Relaxed structures: Na2Ba2UO2S4

In Na2Ba2UO2S4, one O atom in 6 was replaced by P or Cl. All runs used one cell of 33 atoms, in which the atoms and the lattice relaxed.

Na2Ba2UO2S4 (P-1), relaxed in PBEsol:
{"group": "P-1", "cell": {"a": 6.321, "b": 6.692, "c": 6.739, "alpha": 81.09, "beta": 66.95, "gamma": 72.25}, "sites": [["Ba", "2i", 0.4195, 0.8107, 0.3249], ["Na", "2i", 0.1361, 0.4071, 0.2099], ["O", "2i", 0.2389, 0.0853, 0.0437], ["S", "2i", 0.101, 0.1965, 0.6179], ["S", "2i", 0.325, 0.658, 0.8161], ["U", "1a", 0, 0, 0]]}

Na2Ba2UO2S4 (P-1), relaxed in PBEsol+D4:
{"group": "P-1", "cell": {"a": 6.277, "b": 6.633, "c": 6.691, "alpha": 81.1, "beta": 67.06, "gamma": 72.53}, "sites": [["Ba", "2i", 0.4192, 0.8104, 0.325], ["Na", "2i", 0.1392, 0.4079, 0.2092], ["O", "2i", 0.2388, 0.0882, 0.0452], ["S", "2i", 0.1014, 0.1982, 0.6165], ["S", "2i", 0.3283, 0.6585, 0.8165], ["U", "1a", 0, 0, 0]]}

P substituting for O in Na2Ba2UO2S4 (P-1), 1 in 6, spin-polarized, relaxed in PBEsol:
33
Lattice="-0.3455 6.2201 -6.2556 0.9465 -6.7377 -6.2854 -8.9309 -7.2493 -0.3569" pbc="T T T"
P -6.784 -6.278 -12.135
Na -4.917 -4.472 -11.289
Ba -2.625 -1.953 -10.603
S 0.534 -1.849 -10.208
Ba -8.571 -6.54 -8.805
S -5.427 -5.96 -8.803
S -2.865 0.595 -8.828
Ba -2.292 -6.061 -8.542
S -8.566 -3.539 -7.895
Na -5.567 -3.369 -7.785
Na 0.153 -3.264 -7.824
S -2.635 -3.057 -7.656
S -4.583 -9.287 -7.57
O -1.035 -7.586 -6.668
O -7.231 -7.443 -6.603
O -4.811 -0.845 -6.537
U -2.908 -0.641 -6.46
U -5.4 -7.026 -6.398
O -1.022 -0.491 -6.417
U -0.493 5.883 -6.395
O -3.595 -6.521 -6.145
S 0.452 -4.611 -5.283
S -6.011 -4.693 -5.222
S -3.102 1.749 -5.203
Na -3.156 -4.372 -5.125
Na -0.035 2.345 -4.967
Ba -8.543 -8.738 -4.633
Ba -6.064 -1.781 -4.232
S -2.834 -1.801 -4.08
S -5.441 -8.229 -4.038
S -0.043 0.925 -2.455
Ba -5.733 -5.623 -2.303
Na -2.598 -3.006 -1.442

Cl substituting for O in Na2Ba2UO2S4 (P-1), 1 in 6, spin-polarized, relaxed in PBEsol:
33
Lattice="-0.5608 6.1564 -6.2382 1.5593 -6.6288 -6.2313 -8.6054 -6.5591 -0.064" pbc="T T T"
Cl -5.566 -5.984 -12.023
Na -4.442 -4.031 -10.957
Ba -2.206 -1.481 -10.446
S 0.99 -1.662 -10.128
S -4.864 -5.593 -8.635
S -2.717 0.933 -8.602
Ba -8.068 -5.698 -8.37
Ba -1.654 -5.547 -8.238
Na -7.116 -9.536 -7.596
Na -5.041 -2.955 -7.562
S -8.227 -2.62 -7.453
S -2.025 -2.51 -7.461
S -4.039 -9.014 -7.441
O -0.451 -7.407 -6.612
O -6.716 -7.344 -6.565
O -4.545 -0.757 -6.488
U -4.911 -6.77 -6.294
U -2.726 -0.266 -6.248
O -3.12 -6.202 -6.005
O -0.889 0.201 -6.028
S 0.261 -4.625 -5.191
S -5.745 -4.507 -5.167
Na -2.618 -4.037 -4.996
S -3.351 2.029 -5.019
Na -0.425 2.37 -4.943
Ba -5.92 -1.569 -4.171
Ba 0.43 -1.449 -4.233
S -4.935 -7.9 -3.901
S -2.753 -1.459 -3.899
S -0.008 1.067 -2.398
Ba -5.307 -5.388 -2.231
Na -2.623 -2.728 -1.335
U -0.219 -0.134 -0.068

Cl substituting for O in Na2Ba2UO2S4 (P-1), 1 in 6, spin-polarized, relaxed in PBEsol+D4:
33
Lattice="-0.5685 6.1026 -6.1888 1.5695 -6.5932 -6.2029 -8.526 -6.4881 -0.0679" pbc="T T T"
Cl -5.502 -5.917 -11.944
Na -4.37 -3.994 -10.884
Ba -2.179 -1.475 -10.376
S 0.996 -1.676 -10.058
S -4.806 -5.545 -8.597
S -2.691 0.935 -8.554
Ba -7.982 -5.64 -8.318
Ba -1.622 -5.514 -8.195
Na -7.068 -9.461 -7.552
Na -4.996 -2.932 -7.511
S -3.965 -8.953 -7.404
S -8.12 -2.577 -7.396
S -1.976 -2.498 -7.413
O -0.427 -7.374 -6.587
O -6.658 -7.311 -6.543
O -4.518 -0.762 -6.45
U -4.858 -6.725 -6.263
U -2.699 -0.262 -6.206
O -3.073 -6.138 -5.964
O -0.863 0.209 -5.984
S 0.267 -4.601 -5.165
S -5.73 -4.477 -5.148
Na -2.592 -4.005 -4.973
S -3.318 2.025 -4.979
Na -0.398 2.344 -4.916
Ba 0.431 -1.457 -4.212
Ba -5.879 -1.555 -4.149
S -4.883 -7.85 -3.875
S -2.73 -1.457 -3.865
S -0.008 1.063 -2.388
Ba -5.261 -5.345 -2.224
Na -2.615 -2.71 -1.328
U -0.212 -0.132 -0.067
